Relaxed structures: Zr2MnIr2NiAl2

In Zr2MnIr2NiAl2, one Zr atom in 8 was replaced by Mo or Ta. All runs used one cell of 32 atoms, in which the atoms and the lattice relaxed.

Mo substituting for Zr in Zr2MnIr2NiAl2 (P-4m2), 1 in 8, relaxed in r2SCAN:
32
Lattice="8.7646 0 0 0 -8.6904 0 -4.3823 4.3452 -6.2342" pbc="T T T"
Mn 0 -4.342 -6.231
Mn 4.382 -4.259 -6.167
Ir -2.216 -2.173 -6.213
Ir 2.216 -2.173 -6.213
Mn 4.382 -0.087 -6.167
Mn 0 -0.003 -6.231
Ir -2.202 2.173 -6.199
Ir 2.202 2.173 -6.199
Mo 4.382 -2.173 -4.8
Al -2.19 -4.336 -4.697
Al 2.19 -4.336 -4.697
Zr 0 -2.173 -4.663
Al -2.19 -0.009 -4.697
Al 2.19 -0.009 -4.697
Zr 0 2.173 -4.673
Zr 4.382 2.173 -4.647
Ir 4.382 -4.261 -3.157
Ni 2.339 -2.173 -3.245
Ni 6.426 -2.173 -3.245
Ir 4.382 -0.084 -3.157
Ni 2.199 -6.518 -3.092
Ni 6.566 -6.518 -3.092
Ir 0 -4.348 -3.094
Ir 0 0.003 -3.094
Zr 2.203 -4.326 -1.558
Zr 6.562 -4.326 -1.558
Zr 2.203 -0.019 -1.558
Zr 6.562 -0.019 -1.558
Al 0 -6.518 -1.536
Al 4.382 -6.518 -1.525
Al 0 -2.173 -1.507
Al 4.382 -2.173 -1.521

Mo substituting for Zr in Zr2MnIr2NiAl2 (P-4m2), 1 in 8, relaxed in PBEsol:
32
Lattice="8.7214 0 0 0 -8.6376 0 -4.3607 4.3188 -6.2068" pbc="T T T"
Mn 0 -4.316 -6.203
Ir -2.193 -2.159 -6.191
Ir 2.193 -2.159 -6.191
Mn 0 -0.003 -6.203
Ir -2.193 2.159 -6.171
Ir 2.193 2.159 -6.171
Mn 4.361 -4.228 -6.133
Mn 4.361 -0.091 -6.133
Mo 4.361 -2.159 -4.803
Al -2.179 -4.309 -4.662
Al 2.179 -4.309 -4.662
Al -2.179 -0.01 -4.662
Al 2.179 -0.01 -4.662
Zr 0 2.159 -4.655
Zr 0 -2.159 -4.643
Zr 4.361 2.159 -4.626
Ni 2.332 -2.159 -3.224
Ni 6.39 -2.159 -3.224
Ni 2.186 -6.478 -3.085
Ni 6.536 -6.478 -3.085
Ir 0 -4.321 -3.077
Ir 4.361 -4.238 -3.141
Ir 4.361 -0.081 -3.141
Ir 0 0.003 -3.077
Zr 2.195 -4.301 -1.55
Zr 6.526 -4.301 -1.55
Zr 2.195 -0.018 -1.55
Zr 6.526 -0.018 -1.55
Al 0 -6.478 -1.539
Al 4.361 -6.478 -1.537
Al 0 -2.159 -1.515
Al 4.361 -2.159 -1.522

Ta substituting for Zr in Zr2MnIr2NiAl2 (P-4m2), 1 in 8, relaxed in r2SCAN:
32
Lattice="8.7564 0 0 0 -8.7318 0 -4.3782 4.3659 -6.2292" pbc="T T T"
Mn 4.378 -4.329 -6.2
Ir -2.218 -2.183 -6.205
Ir 2.218 -2.183 -6.205
Mn 4.378 -0.037 -6.2
Ir -2.194 2.183 -6.216
Ir 2.194 2.183 -6.216
Al -2.192 -4.361 -4.706
Al 2.192 -4.361 -4.706
Zr 0 -2.183 -4.67
Ta 4.378 -2.183 -4.727
Al -2.192 -0.004 -4.706
Al 2.192 -0.004 -4.706
Zr 0 2.183 -4.675
Zr 4.378 2.183 -4.661
Ni 2.272 -2.183 -3.182
Ni 6.484 -2.183 -3.182
Ni 2.196 -6.549 -3.097
Ni 6.56 -6.549 -3.097
Ir 0 -4.366 -3.105
Ir 4.378 -4.303 -3.146
Ir 4.378 -0.063 -3.146
Ir 0 0 -3.105
Zr 2.193 -4.359 -1.551
Zr 6.563 -4.359 -1.551
Zr 2.193 -0.006 -1.551
Zr 6.563 -0.006 -1.551
Al 0 -6.549 -1.518
Al 4.378 -6.549 -1.515
Al 0 -2.183 -1.51
Al 4.378 -2.183 -1.519
Mn 4.378 -8.729 0
Mn 4.378 -4.369 0

Ta substituting for Zr in Zr2MnIr2NiAl2 (P-4m2), 1 in 8, relaxed in PBEsol:
32
Lattice="8.7108 0 0 0 -8.6835 0 -4.3554 4.3418 -6.2002" pbc="T T T"
Mn 4.355 -4.306 -6.171
Ir -2.204 -2.171 -6.177
Ir 2.204 -2.171 -6.177
Mn 4.355 -0.036 -6.171
Ir -2.183 2.171 -6.188
Ir 2.183 2.171 -6.188
Al -2.179 -4.339 -4.671
Al 2.179 -4.339 -4.671
Zr 0 -2.171 -4.65
Ta 4.355 -2.171 -4.706
Al -2.179 -0.003 -4.671
Al 2.179 -0.003 -4.671
Zr 0 2.171 -4.654
Zr 4.355 2.171 -4.641
Ni 2.258 -2.171 -3.164
Ni 6.453 -2.171 -3.164
Ni 2.185 -6.513 -3.085
Ni 6.525 -6.513 -3.085
Ir 0 -4.341 -3.09
Ir 4.355 -4.284 -3.129
Ir 4.355 -0.058 -3.129
Ir 0 -0.001 -3.09
Al 0 -6.513 -1.525
Al 4.355 -6.513 -1.523
Zr 2.182 -4.336 -1.543
Zr 6.528 -4.336 -1.543
Al 0 -2.171 -1.519
Al 4.355 -2.171 -1.523
Zr 2.182 -0.006 -1.543
Zr 6.528 -0.006 -1.543
Mn 4.355 -8.681 0
Mn 4.355 -4.345 0
